Relaxed structures: K4ZnP2

Films of K4ZnP2 with (11-20) faces were cut to different thicknesses. Each has the bulk's composition, and bare surfaces. The in-plane lattice was held at the bulk's, and all atoms relaxed.

The (11-20) surface of K4ZnP2 (R-3m), 14.2 Å film, relaxed in PBE:
35
Lattice="9.3602 0 0 -3.4392 9.2059 0 0 0 24.3476" pbc="T T F"
K 7.256 1.284 6.473
K 2.52 2.86 6.543
Zn -1.72 4.603 6.549
K 3.401 6.346 6.543
K -1.335 7.922 6.473
P 5.531 3.895 6.72
P 0.39 5.311 6.72
Zn 0 0 9.19
P 2.103 0.711 9.218
P 3.818 8.495 9.218
K 5.091 1.976 9.385
K 0.044 3.481 9.372
K 5.877 5.725 9.372
K 0.83 7.23 9.385
K 7.47 1.034 12.174
K 2.493 2.71 12.174
P 5.555 3.841 12.174
Zn -1.72 4.603 12.174
P 0.366 5.365 12.174
K 3.428 6.496 12.174
K -1.549 8.172 12.174
K 5.091 1.976 14.962
K 0.044 3.481 14.975
K 5.877 5.725 14.975
K 0.83 7.23 14.962
P 2.103 0.711 15.13
P 3.818 8.495 15.13
Zn 0 0 15.157
P 5.531 3.895 17.627
P 0.39 5.311 17.627
K 2.52 2.86 17.805
Zn -1.72 4.603 17.799
K 3.401 6.346 17.805
K 7.256 1.284 17.874
K -1.335 7.922 17.874
